Relaxed structures: Ag3O4

The outermost plane of O on both faces of a (010) film of Ag3O4 was replaced by C, N or S. The film has 14 atoms in its cell. They relaxed, at the in-plane lattice that an earlier step gave it.

A (010) film of Ag3O4, about 9 Å thick, relaxed in AM05 (SIESTA):
14
Lattice="5.6204 -0.0003 0 -0.9043 3.4963 0 0 0 21.1014" pbc="T T F"
O 3.482 1.873 6.604
Ag 5.133 0.806 7.014
O 1.285 0.01 7.814
Ag 2.395 1.733 8.287
O 3.357 3.377 8.96
Ag -0.456 2.698 9.576
O 1.311 1.739 10.02
O 4.121 1.739 11.082
Ag 2.354 2.698 11.526
O 0.547 3.377 12.141
Ag -0.415 1.733 12.814
O 4.095 0.01 13.287
Ag 2.323 0.806 14.087
O 0.672 1.873 14.497

A (010) film of Ag3O4, about 9 Å thick, with N for the outermost O, relaxed in AM05 (SIESTA):
14
Lattice="5.6204 -0.0003 0 -0.9043 3.4963 0 0 0 20.8291" pbc="T T F"
N 3.624 1.903 6.527
Ag 4.986 0.454 6.65
O 1.303 0.064 7.695
Ag 2.397 1.768 8.173
O 3.364 3.439 8.837
Ag -0.458 2.782 9.426
O 1.291 1.827 9.91
O 4.101 1.827 10.919
Ag 2.353 2.781 11.403
O 0.553 3.44 11.992
Ag -0.414 1.768 12.656
O 4.113 0.064 13.134
Ag 2.176 0.454 14.179
N 0.814 1.903 14.302

A (010) film of Ag3O4, about 9 Å thick, with S for the outermost O, relaxed in AM05 (SIESTA):
14
Lattice="5.6204 -0.0003 0 -0.9043 3.4963 0 0 0 20.8291" pbc="T T F"
S 3.384 1.982 6.013
Ag 5.236 0.759 6.685
O 0.414 3.474 7.7
Ag 2.386 1.716 8.156
O 3.361 3.373 8.793
Ag -0.471 2.692 9.425
O 1.293 1.736 9.92
O 4.103 1.736 10.909
Ag 2.339 2.692 11.404
O 0.551 3.373 12.036
Ag -0.424 1.716 12.673
O 3.224 3.474 13.129
Ag 2.426 0.76 14.144
S 0.573 1.982 14.816
